Relaxed structures: ZrTiC2

In ZrTiC2, every Zr atom was replaced by Nb, Hf or Ta. Each began in the structure of ZrTiC2, and the atoms and the lattice relaxed within its symmetry.

ZrTiC2 (Pmmn), relaxed in AM05 (Quantum ESPRESSO):
{"group": "Pmmn", "origin": 2, "cell": {"a": 3.173, "b": 4.513, "c": 6.34}, "sites": [["C", "2b", 0.25, 0.75, 0.1119], ["C", "2b", 0.25, 0.75, 0.637], ["Ti", "2a", 0.25, 0.25, 0.1215], ["Zr", "2a", 0.25, 0.25, 0.6309]]}

ZrTiC2 (Pmmn), relaxed in SG4 (VASP):
{"group": "Pmmn", "origin": 2, "cell": {"a": 3.173, "b": 4.512, "c": 6.338}, "sites": [["C", "2b", 0.25, 0.75, 0.1119], ["C", "2b", 0.25, 0.75, 0.6368], ["Ti", "2a", 0.25, 0.25, 0.1215], ["Zr", "2a", 0.25, 0.25, 0.6309]]}

ZrTiC2 (Pmmn), relaxed in r2SCAN+SOC (our DFT code):
{"group": "Pmmn", "origin": 2, "cell": {"a": 3.2, "b": 4.555, "c": 6.396}, "sites": [["C", "2b", 0.25, 0.75, 0.1122], ["C", "2b", 0.25, 0.75, 0.6366], ["Ti", "2a", 0.25, 0.25, 0.1213], ["Zr", "2a", 0.25, 0.25, 0.6312]]}

ZrTiC2 (Pmmn), relaxed in HSE06 (our DFT code):
{"group": "Pmmn", "origin": 2, "cell": {"a": 3.184, "b": 4.533, "c": 6.365}, "sites": [["C", "2b", 0.25, 0.75, 0.1118], ["C", "2b", 0.25, 0.75, 0.637], ["Ti", "2a", 0.25, 0.25, 0.1214], ["Zr", "2a", 0.25, 0.25, 0.631]]}

ZrTiC2 (Pmmn), relaxed in rev-vdW-DF2 (CP2K):
{"group": "Pmmn", "origin": 2, "cell": {"a": 3.189, "b": 4.536, "c": 6.371}, "sites": [["C", "2b", 0.25, 0.75, 0.1119], ["C", "2b", 0.25, 0.75, 0.6368], ["Ti", "2a", 0.25, 0.25, 0.1214], ["Zr", "2a", 0.25, 0.25, 0.631]]}

NbTiC2 (Pmmn), relaxed in PBEsol (our DFT code):
{"group": "Pmmn", "origin": 2, "cell": {"a": 3.096, "b": 4.381, "c": 6.18}, "sites": [["C", "2b", 0.25, 0.75, 0.12], ["C", "2b", 0.25, 0.75, 0.6309], ["Nb", "2a", 0.25, 0.25, 0.6274], ["Ti", "2a", 0.25, 0.25, 0.1226]]}

NbTiC2 (Pmmn), relaxed in SG4 (VASP):
{"group": "Pmmn", "origin": 2, "cell": {"a": 3.093, "b": 4.377, "c": 6.173}, "sites": [["C", "2b", 0.25, 0.75, 0.1203], ["C", "2b", 0.25, 0.75, 0.6306], ["Nb", "2a", 0.25, 0.25, 0.6274], ["Ti", "2a", 0.25, 0.25, 0.1227]]}

NbTiC2 (Pmmn), relaxed in r2SCAN+SOC (our DFT code):
{"group": "Pmmn", "origin": 2, "cell": {"a": 3.119, "b": 4.413, "c": 6.228}, "sites": [["C", "2b", 0.25, 0.75, 0.1205], ["C", "2b", 0.25, 0.75, 0.6306], ["Nb", "2a", 0.25, 0.25, 0.6276], ["Ti", "2a", 0.25, 0.25, 0.1224]]}

NbTiC2 (Pmmn), relaxed in HSE06 (our DFT code):
{"group": "Pmmn", "origin": 2, "cell": {"a": 3.097, "b": 4.376, "c": 6.207}, "sites": [["C", "2b", 0.25, 0.75, 0.1198], ["C", "2b", 0.25, 0.75, 0.6317], ["Nb", "2a", 0.25, 0.25, 0.6267], ["Ti", "2a", 0.25, 0.25, 0.1224]]}

HfTiC2 (Pmmn), relaxed in AM05 (Quantum ESPRESSO):
{"group": "Pmmn", "origin": 2, "cell": {"a": 3.153, "b": 4.477, "c": 6.296}, "sites": [["C", "2b", 0.25, 0.75, 0.1141], ["C", "2b", 0.25, 0.75, 0.6342], ["Hf", "2a", 0.25, 0.25, 0.6299], ["Ti", "2a", 0.25, 0.25, 0.1217]]}

HfTiC2 (Pmmn), relaxed in SG4 (VASP):
{"group": "Pmmn", "origin": 2, "cell": {"a": 3.152, "b": 4.475, "c": 6.292}, "sites": [["C", "2b", 0.25, 0.75, 0.1143], ["C", "2b", 0.25, 0.75, 0.6339], ["Hf", "2a", 0.25, 0.25, 0.6299], ["Ti", "2a", 0.25, 0.25, 0.1218]]}

HfTiC2 (Pmmn), relaxed in r2SCAN+SOC (our DFT code):
{"group": "Pmmn", "origin": 2, "cell": {"a": 3.175, "b": 4.507, "c": 6.341}, "sites": [["C", "2b", 0.25, 0.75, 0.1151], ["C", "2b", 0.25, 0.75, 0.6333], ["Hf", "2a", 0.25, 0.25, 0.63], ["Ti", "2a", 0.25, 0.25, 0.1216]]}

HfTiC2 (Pmmn), relaxed in HSE06 (our DFT code):
{"group": "Pmmn", "origin": 2, "cell": {"a": 3.168, "b": 4.502, "c": 6.327}, "sites": [["C", "2b", 0.25, 0.75, 0.1136], ["C", "2b", 0.25, 0.75, 0.6348], ["Hf", "2a", 0.25, 0.25, 0.6301], ["Ti", "2a", 0.25, 0.25, 0.1216]]}

HfTiC2 (Pmmn), relaxed in rev-vdW-DF2 (CP2K):
{"group": "Pmmn", "origin": 2, "cell": {"a": 3.163, "b": 4.49, "c": 6.312}, "sites": [["C", "2b", 0.25, 0.75, 0.115], ["C", "2b", 0.25, 0.75, 0.6332], ["Hf", "2a", 0.25, 0.25, 0.6299], ["Ti", "2a", 0.25, 0.25, 0.1219]]}

TaTiC2 (Pmmn), relaxed in SG4 (VASP):
{"group": "Pmmn", "origin": 2, "cell": {"a": 3.094, "b": 4.378, "c": 6.171}, "sites": [["C", "2b", 0.25, 0.75, 0.1214], ["C", "2b", 0.25, 0.75, 0.6288], ["Ta", "2a", 0.25, 0.25, 0.6289], ["Ti", "2a", 0.25, 0.25, 0.1221]]}

TaTiC2 (Pmmn), relaxed in HSE06 (our DFT code):
{"group": "Pmmn", "origin": 2, "cell": {"a": 3.102, "b": 4.374, "c": 6.199}, "sites": [["C", "2b", 0.25, 0.75, 0.1211], ["C", "2b", 0.25, 0.75, 0.6294], ["Ta", "2a", 0.25, 0.25, 0.6285], ["Ti", "2a", 0.25, 0.25, 0.1219]]}

NbTiC2 (Pmmn), held on the lattice of ZrTiC2, relaxed in r2SCAN (our DFT code):
{"group": "Pmmn", "origin": 2, "cell": {"a": 3.2, "b": 4.556, "c": 6.395}, "sites": [["C", "2b", 0.25, 0.75, 0.1223], ["C", "2b", 0.25, 0.75, 0.6289], ["Nb", "2a", 0.25, 0.25, 0.6276], ["Ti", "2a", 0.25, 0.25, 0.1225]]}

NbTiC2 (Pmmn), held on the lattice of ZrTiC2, relaxed in PBEsol (our DFT code):
{"group": "Pmmn", "origin": 2, "cell": {"a": 3.174, "b": 4.514, "c": 6.342}, "sites": [["C", "2b", 0.25, 0.75, 0.1218], ["C", "2b", 0.25, 0.75, 0.6293], ["Nb", "2a", 0.25, 0.25, 0.6274], ["Ti", "2a", 0.25, 0.25, 0.1227]]}

NbTiC2 (Pmmn), held on the lattice of ZrTiC2, relaxed in SG4 (VASP):
{"group": "Pmmn", "origin": 2, "cell": {"a": 3.173, "b": 4.511, "c": 6.338}, "sites": [["C", "2b", 0.25, 0.75, 0.1221], ["C", "2b", 0.25, 0.75, 0.6289], ["Nb", "2a", 0.25, 0.25, 0.6274], ["Ti", "2a", 0.25, 0.25, 0.1228]]}

NbTiC2 (Pmmn), held on the lattice of ZrTiC2, relaxed in r2SCAN+SOC (our DFT code):
{"group": "Pmmn", "origin": 2, "cell": {"a": 3.2, "b": 4.555, "c": 6.396}, "sites": [["C", "2b", 0.25, 0.75, 0.1223], ["C", "2b", 0.25, 0.75, 0.629], ["Nb", "2a", 0.25, 0.25, 0.6276], ["Ti", "2a", 0.25, 0.25, 0.1225]]}

NbTiC2 (Pmmn), held on the lattice of ZrTiC2, relaxed in HSE06 (our DFT code):
{"group": "Pmmn", "origin": 2, "cell": {"a": 3.184, "b": 4.533, "c": 6.365}, "sites": [["C", "2b", 0.25, 0.75, 0.1213], ["C", "2b", 0.25, 0.75, 0.6301], ["Nb", "2a", 0.25, 0.25, 0.6266], ["Ti", "2a", 0.25, 0.25, 0.1225]]}
